Crystal record: Sr6Pr2Fe4O15 (C2)

The starting structure is that of Sr6Y2Al4O15 (C2), with Y replaced by Pr, and Al replaced by Fe.

Method
VASP relaxed the atoms and the lattice in PBE+U, with PBE PAW potentials (O, Fe_pv, Sr_sv, Pr_3), a 520 eV cutoff, Gaussian smearing of 0.05 eV, U = 5.3 eV on Fe d and 4×4×3 k-points along the computed cell's own vectors. r2SCAN was run once at that geometry, with no U, from the same starting spins. The spins are collinear and spin–orbit coupling is left out, so no moment has an orbital part. An atom's moment is the part within a sphere round it, so the atoms' moments needn't add up to the cell's. In a test, such moments on V to Ni lay typically 0.2 to 0.4 μB from measured ordered moments. In a test, a search of spin orders like the one below ended with antiparallel spins for three in four known antiferromagnets, and with parallel ones for seven in eight ferromagnets.

Computing times, on virtual CPUs of a shared Intel Xeon server
Method | k-points | Work | Runs | Total CPU time
PBE+U (VASP) | 4×4×3 | 1 cell of 27 atoms, relaxed | 6 | 8.4 h
r2SCAN (VASP) | 4×4×3 | 1 cell of 27 atoms, fixed geometry | 1 | 4.1 h
A total includes any relaxation, mostly from another method's geometry, and further runs for band edges, spin states, other properties or references, whose cells and meshes can differ.

The 4f electrons of Pr are frozen in the core, as in Pr³⁺, so no computed moment includes theirs. By Hund's rules the free ion has 3.2 μB, from spin and orbit together, and a crystal's field can lower that. The PBE+U formation energy is against the pure elements, each relaxed by the same method but with no U on Fe. It includes the fitted corrections of Wang et al. (2021) that the Materials Project uses: −0.687 eV for each O and −2.256 eV for each Fe. In a test on known compounds, such values lay typically 0.05 eV per atom from measured enthalpies, and over 0.18 in one case of ten. It doesn't show whether the crystal is stable against other compounds.

Structure
The crystal is monoclinic (C2). Its 27-atom cell in extended XYZ format, in Å:
27
Lattice="9.307 -2.9976 0.0377 9.307 2.9976 0.0377 -0.0587 0 7.9643" pbc="T T T"
O 16.149 -0.232 0.509
O 2.406 -0.232 7.531
O 5.16 -0.99 1.87
O 13.395 -0.99 6.17
O 13.349 -0.859 1.68
O 5.207 -0.859 6.359
O 10.962 1.024 2.141
O 7.593 1.024 5.899
O 10.093 -2.059 2.273
O 8.462 -2.059 5.766
O 8.015 0.488 2.606
O 10.54 0.488 5.433
O 15.281 -0.172 3.791
O 3.275 -0.172 4.248
O 9.307 -0.351 0.038
Fe 14.946 0.161 1.944
Fe 3.609 0.161 6.096
Fe 9.576 -0.269 1.962
Fe 8.979 -0.269 6.078
Sr 12.469 0.117 4.028
Sr 6.086 0.117 4.012
Sr 11.872 0.203 7.701
Sr 6.683 0.203 0.338
Sr 9.307 2.948 0.038
Sr 9.278 2.293 4.02
Pr 15.536 0.055 6.127
Pr 3.019 0.055 1.913

Spin moments in μB, without the 4f electrons of Pr, in the same order of atoms:
PBE+U: 0.12 −0.12 0.14 −0.14 0.14 −0.14 −0.14 0.14 −0.13 0.13 −0.17 0.17 0.14 −0.14 0.00 4.18 −4.18 −4.14 4.14 0.00 0.00 0.00 0.00 0.00 0.00 0.01 −0.01
r2SCAN: 0.16 −0.16 0.18 −0.18 0.19 −0.19 −0.19 0.19 −0.17 0.17 −0.23 0.23 0.18 −0.18 0.00 3.97 −3.97 −3.90 3.90 0.00 0.00 0.00 0.00 0.00 0.00 0.01 −0.01

Results
Property | Method and value
Net spin moment of the 27-atom cell, without the 4f electrons of Pr | PBE+U gives 0.00 μB, r2SCAN gives 0.00 μB
Formation energy | PBE+U gives −2.722 eV/atom
Volume | PBE+U gives 16.46 Å³ per atom

In PBE+U the state given has antiparallel spins that cancel, and a gap at the computed k-points. Its spins started with sizes of 5 μB on Fe. The crystal was first relaxed from a start with parallel spins, and two other patterns of signs were then tried at that geometry. The lower lay 36 meV per atom of Fe below the first state, so it was relaxed in its turn and is the one given. The first had parallel spins, with a net moment of 20.00 μB for this cell. An order that wasn't tried may lie lower. The relaxation kept the symmetry of the atoms and their starting spins. Any distortions of under 0.02 Å were then averaged out.